Relaxed structures: Co2GeO4

In Co2GeO4, every Co atom was replaced by Mg or Fe. Each began in the structure of Co2GeO4, and the atoms and the lattice relaxed within its symmetry.

Co2GeO4 (Fd-3m), spin-polarized, relaxed in r2SCAN (VASP):
{"group": "Fd-3m", "origin": 2, "cell": {"a": 8.273}, "sites": [["Co", "16d", 0, 0, 0.5], ["Ge", "8a", 0.125, 0.125, 0.125], ["O", "32e", 0.0008, 0.0008, 0.2492]]}

Co2GeO4 (Fd-3m), spin-polarized, relaxed in PBEsol (VASP):
{"group": "Fd-3m", "origin": 2, "cell": {"a": 8.241}, "sites": [["Co", "16d", 0, 0, 0.5], ["Ge", "8a", 0.125, 0.125, 0.125], ["O", "32e", 0.0001, 0.0001, 0.7499]]}

Fe2GeO4 (Fd-3m), held on the lattice of Co2GeO4, spin-polarized, relaxed in r2SCAN (VASP):
{"group": "Fd-3m", "origin": 2, "cell": {"a": 8.273}, "sites": [["Fe", "16d", 0, 0, 0.5], ["Ge", "8a", 0.125, 0.125, 0.125], ["O", "32e", 0.002, 0.002, 0.248]]}

Fe2GeO4 (Fd-3m), held on the lattice of Co2GeO4, spin-polarized, relaxed in PBEsol (VASP):
{"group": "Fd-3m", "origin": 2, "cell": {"a": 8.241}, "sites": [["Fe", "16d", 0, 0, 0.5], ["Ge", "8a", 0.125, 0.125, 0.125], ["O", "32e", 0.0012, 0.0012, 0.2488]]}
